Relaxed structures: SnGeBi2Te5

In SnGeBi2Te5, every Te atom was replaced by S or Se. Each began in the structure of SnGeBi2Te5, and the atoms and the lattice relaxed within its symmetry.

SnGeBi2Te5 (R3m), relaxed in LDA (SIESTA):
{"group": "R3m", "cell": {"a": 4.31, "c": 53.237}, "sites": [["Bi", "3a", 0, 0, 0.1014], ["Bi", "3a", 0, 0, 0.6912], ["Ge", "3a", 0, 0, 0.5058], ["Sn", "3a", 0, 0, 0.9073], ["Te", "3a", 0, 0, 0.199], ["Te", "3a", 0, 0, 0.3974], ["Te", "3a", 0, 0, 0.604], ["Te", "3a", 0, 0, 0.8021], ["Te", "3a", 0, 0, 0.9917]]}

SnGeBi2S5 (R3m), relaxed in LDA (SIESTA):
{"group": "R3m", "cell": {"a": 3.936, "c": 47.692}, "sites": [["Bi", "3a", 0, 0, 0.3104], ["Bi", "3a", 0, 0, 0.899], ["Ge", "3a", 0, 0, 0.4934], ["S", "3a", 0, 0, 0.0081], ["S", "3a", 0, 0, 0.1989], ["S", "3a", 0, 0, 0.3952], ["S", "3a", 0, 0, 0.6033], ["S", "3a", 0, 0, 0.8014], ["Sn", "3a", 0, 0, 0.0904]]}

SnGeBi2Se5 (R3m), relaxed in LDA (SIESTA):
{"group": "R3m", "cell": {"a": 4.083, "c": 50.312}, "sites": [["Bi", "3a", 0, 0, 0.1007], ["Bi", "3a", 0, 0, 0.6903], ["Ge", "3a", 0, 0, 0.5063], ["Se", "3a", 0, 0, 0.1986], ["Se", "3a", 0, 0, 0.3969], ["Se", "3a", 0, 0, 0.6051], ["Se", "3a", 0, 0, 0.8006], ["Se", "3a", 0, 0, 0.9922], ["Sn", "3a", 0, 0, 0.9093]]}
